Relaxed structures: Ca3Ga8

Biaxial strain was applied to Ca3Ga8 in the (001) plane. Positive strain is tensile. The atoms and the rest of the lattice relaxed, so that the only stress is the imposed one.

Ca3Ga8 (Immm), -1% biaxial strain in the (001) plane, relaxed in r2SCAN:
{"group": "Immm", "cell": {"a": 4.224, "b": 4.252, "c": 25.583}, "sites": [["Ca", "2a", 0, 0, 0], ["Ca", "4j", 0, 0.5, 0.3545], ["Ga", "4i", 0, 0, 0.2503], ["Ga", "4i", 0, 0, 0.4519], ["Ga", "4j", 0, 0.5, 0.0948], ["Ga", "4j", 0, 0.5, 0.1909]]}

Ca3Ga8 (Immm), -1% biaxial strain in the (001) plane, relaxed in PBEsol:
{"group": "Immm", "cell": {"a": 4.172, "b": 4.217, "c": 25.574}, "sites": [["Ca", "2a", 0, 0, 0], ["Ca", "4j", 0, 0.5, 0.1459], ["Ga", "4i", 0, 0, 0.2506], ["Ga", "4i", 0, 0, 0.4522], ["Ga", "4j", 0, 0.5, 0.3095], ["Ga", "4j", 0, 0.5, 0.4052]]}

Ca3Ga8 (Immm), +1% biaxial strain in the (001) plane, relaxed in r2SCAN:
{"group": "Immm", "cell": {"a": 4.309, "b": 4.337, "c": 25.383}, "sites": [["Ca", "2a", 0, 0, 0], ["Ca", "4j", 0, 0.5, 0.3539], ["Ga", "4i", 0, 0, 0.2503], ["Ga", "4i", 0, 0, 0.4515], ["Ga", "4j", 0, 0.5, 0.0946], ["Ga", "4j", 0, 0.5, 0.1914]]}

Ca3Ga8 (Immm), +1% biaxial strain in the (001) plane, relaxed in PBEsol:
{"group": "Immm", "cell": {"a": 4.256, "b": 4.302, "c": 25.355}, "sites": [["Ca", "2a", 0, 0, 0], ["Ca", "4j", 0, 0.5, 0.1463], ["Ga", "4i", 0, 0, 0.2506], ["Ga", "4i", 0, 0, 0.4517], ["Ga", "4j", 0, 0.5, 0.309], ["Ga", "4j", 0, 0.5, 0.4055]]}

Ca3Ga8 (Immm), +2% biaxial strain in the (001) plane, relaxed in r2SCAN:
{"group": "Immm", "cell": {"a": 4.352, "b": 4.38, "c": 25.247}, "sites": [["Ca", "2a", 0, 0, 0], ["Ca", "4j", 0, 0.5, 0.3532], ["Ga", "4i", 0, 0, 0.2503], ["Ga", "4i", 0, 0, 0.4512], ["Ga", "4j", 0, 0.5, 0.0946], ["Ga", "4j", 0, 0.5, 0.1919]]}

Ca3Ga8 (Immm), +2% biaxial strain in the (001) plane, relaxed in PBEsol:
{"group": "Immm", "cell": {"a": 4.298, "b": 4.344, "c": 25.202}, "sites": [["Ca", "2a", 0, 0, 0], ["Ca", "4j", 0, 0.5, 0.1472], ["Ga", "4i", 0, 0, 0.2507], ["Ga", "4i", 0, 0, 0.4513], ["Ga", "4j", 0, 0.5, 0.3085], ["Ga", "4j", 0, 0.5, 0.4056]]}

Ca3Ga8 (Immm), +2% biaxial strain in the (001) plane, other dimensions held, relaxed in r2SCAN:
{"group": "Immm", "cell": {"a": 4.352, "b": 4.38, "c": 25.494}, "sites": [["Ca", "2a", 0, 0, 0], ["Ca", "4j", 0, 0.5, 0.3536], ["Ga", "4i", 0, 0, 0.2503], ["Ga", "4i", 0, 0, 0.4514], ["Ga", "4j", 0, 0.5, 0.0946], ["Ga", "4j", 0, 0.5, 0.1917]]}

Ca3Ga8 (Immm), +2% biaxial strain in the (001) plane, other dimensions held, relaxed in PBEsol:
{"group": "Immm", "cell": {"a": 4.298, "b": 4.344, "c": 25.472}, "sites": [["Ca", "2a", 0, 0, 0], ["Ca", "4j", 0, 0.5, 0.1467], ["Ga", "4i", 0, 0, 0.2506], ["Ga", "4i", 0, 0, 0.4515], ["Ga", "4j", 0, 0.5, 0.3087], ["Ga", "4j", 0, 0.5, 0.4055]]}
